Magnetic moments of EuPt2B2 (C2/c)

The starting structure is that of ErNi2B2 (C2/c), with Er replaced by Eu, and Ni replaced by Pt.

Method
VASP relaxed the atoms and the lattice in PBE+U, with PBE PAW potentials (B, Eu, Pt), a 520 eV cutoff, Gaussian smearing of 0.1 eV, U = 6 eV on Eu f and 6×6×5 k-points along the computed cell's own vectors. The spins are collinear and spin–orbit coupling is left out, so no moment has an orbital part. An atom's moment is the part within a sphere round it, so the atoms' moments needn't add up to the cell's. In a test, a search of spin orders like the one below ended with antiparallel spins for three in four known antiferromagnets, and with parallel ones for seven in eight ferromagnets.

Computing times, on virtual CPUs of a shared Intel Xeon server
Method | k-points | Work | Runs | Total CPU time
PBE+U (VASP) | 6×6×5 | 1 cell of 10 atoms, relaxed | 6 | 25 h
A total includes any relaxation, mostly from another method's geometry, and further runs for band edges, spin states, other properties or references, whose cells and meshes can differ.

The PBE+U formation energy is against the pure elements, each relaxed by the same method, and has no fitted corrections. In a test on known compounds, such values lay typically 0.05 eV per atom from measured enthalpies, and over 0.18 in one case of ten. It doesn't show whether the crystal is stable against other compounds.

Structure
The crystal is monoclinic, C2/c (No. 15), with a = 9.156 Å, b = 5.775 Å, c = 7.390 Å, β = 127.5°. These and the sites are of the conventional cell, and the computed one has 10 atoms.

Element | Site | Position | Spin moment in PBE+U (μB)
B | 8f | 0.1735, 0.6675, 0.0279 | −0.01
Eu | 4e | 0, 0.1185, 3/4 | 6.68
Pt | 8f | 0.1319, 0.4035, 0.2065 | −0.02

Results
Net spin moment of the 10-atom cell: PBE+U gives 14.00 μB
Formation energy: PBE+U gives −0.603 eV/atom
Volume: PBE+U gives 15.50 Å³ per atom

In PBE+U the state given has parallel spins, and no gap or one of under 0.1 eV. Its spins started with sizes of 7 μB on Eu. The crystal was first relaxed from a start with parallel spins, and two other patterns of signs were then tried at that geometry. The first state is the one given. The nearest other had antiparallel spins that cancel, and lay 5 meV per atom of Eu above it. So small a difference leaves the true order open. The relaxation kept the symmetry of the atoms and their starting spins. Any distortions of under 0.02 Å were then averaged out.